Monoclinic Mg2Zn3SSe4 from first principles

The starting structure is that of ZnSe (F-43m), with 1/5 of the Se replaced by S and 2/5 of the Zn replaced by Mg in one ordered arrangement.

How was it computed?
Structure relaxed by HSE06 in our DFT code. Also run on that structure: r2SCAN+SOC (our DFT code). Relaxed separately: r2SCAN (our DFT code).

Computing times, on virtual CPUs of a shared AMD EPYC server
Method | k-points | One run
HSE06 (our DFT code) | 6×5×6 | 3.3 min on 8 CPUs
HSE06 (VASP) | 4×3×4 | not given
r2SCAN (our DFT code) | 6×5×6 | 3.2 min on 1 CPU
MS1 (VASP) | 6×5×6 | not given
r2SCAN+SOC (our DFT code) | 6×5×6 | 3 min on 4 CPUs
HSEsol (our DFT code) | 4×3×4 | 1.9 min on 2 CPUs
One run is the wall time to compute the 10-atom cell from scratch, at fixed geometry with those k-points, plus any analysis of its bands, orbitals and charges, which differs between methods. Semilocal runs correct the energies, forces and stresses of HSE06 (VASP) and HSEsol (our DFT code) for a coarse k-mesh, and a single run's time leaves them out.

The formation energy's elemental references include the S8 molecule.

What does the calculation predict?
Property | Method and value
Band gap (eV) | HSE06 gives 2.86, r2SCAN gives 2.44, r2SCAN+SOC gives 2.31
Formation energy (eV/atom) | HSE06 gives −1.104, r2SCAN gives −1.116
Volume per atom (Å³) | HSE06 gives 23.71, r2SCAN gives 23.42
Harmonic-mean electron mass (m_e) | r2SCAN gives 0.174, r2SCAN+SOC gives 0.173

In HSE06 the gap is direct; the valence edge is mainly Se p; the conduction edge is mainly Se s and Zn s. LDA in the program VASP disagrees on the band gap, giving 1.59 eV.

What is known of its stability?
At 0 K, PBEsol in our DFT code finds no imaginary vibration at the zone centre.

Where are the atoms?
The crystal is monoclinic (Cm). Its primitive cell in fractional coordinates:
a, b, c = 4.062, 5.756, 10.737 Å; α, β, γ = 74.38°, 100.9°, 90°
Mg 0.9984 0.9801 0.9968
Mg 0.2017 0.8033 0.4035
S 0.5 0.7372 0.9999
Zn 0.5956 0.4062 0.1912
Zn 0.8007 0.2063 0.6014
Zn 0.4037 0.6019 0.8075
Se 0.0974 0.1595 0.1948
Se 0.6981 0.5394 0.3962
Se 0.3053 0.9558 0.6106
Se 0.8991 0.3603 0.7983